Orthorhombic Bi5SeS4 from first principles

This crystal was modelled from Sc5SeS4 (Immm) by replacing Sc by Bi.

How was it computed?
The geometry is from r2SCAN (our DFT code, 500 eV cutoff) under symmetry constraints. Values from the hybrid HSE06 (our DFT code) and PBEsol (our DFT code) follow a separate relaxation.

Computing times, on virtual CPUs of a shared AMD EPYC server
Method | k-points | One run
r2SCAN (our DFT code) | 8×8×8 | 2.8 min on 1 CPU
PBEsol (our DFT code) | 8×8×8 | 88 s on 1 CPU
OFR2 (VASP) | 8×8×8 | not given
HSE06 (our DFT code) | 8×8×8 | 2.8 min on 16 CPUs
One run is the wall time to compute the 10-atom cell from scratch, at fixed geometry with those k-points, plus any analysis of its bands, orbitals and charges, which differs between methods.

The cell's proportions changed by 28% as it relaxed. A machine-learned potential finds that this structure, once disturbed, distorts and gains at least 111 meV per atom. The formation energy's elemental references include the S8 molecule. HSE06 tends to make a metal's bands too wide and its moments too large, so a GGA is often nearer to measurement. The density of states is a broadened average over interpolated bands, and can be 20% or more from the value at the Fermi level itself.

Where are the atoms?
{"space_group": "Immm (No. 71)", "abc_angstrom": [4.712, 5.938, 18.41], "angles": [90, 90, 90], "sites": [["S", "4j", 0.5, 0, 0.1008], ["S", "4j", 0, 0.5, 0.2013], ["Bi", "2a", 0, 0, 0], ["Bi", "4i", 0, 0, 0.1988], ["Bi", "4i", 0, 0, 0.3915], ["Se", "2d", 0, 0.5, 0]]}

What is known of its stability?
At 0 K, r2SCAN finds a vibration that is very soft or unstable.

What does the calculation predict?
Formation energy (eV/atom): r2SCAN gives −0.114, HSE06 gives −0.035, PBEsol gives −0.183
Volume per atom (Å³): r2SCAN gives 25.76, HSE06 gives 25.31, PBEsol gives 24.93
Density of states at E_F (states/eV per atom): r2SCAN gives 0.55, HSE06 gives 0.48, PBEsol gives 0.54
Highest phonon at Γ (cm⁻¹): PBEsol gives 218

It has no band gap in r2SCAN, and the states at the Fermi level are mainly Bi p. It has none in HSE06 either. r2SCAN+SOC in our DFT code has no result, as it relaxes the crystal to another structure.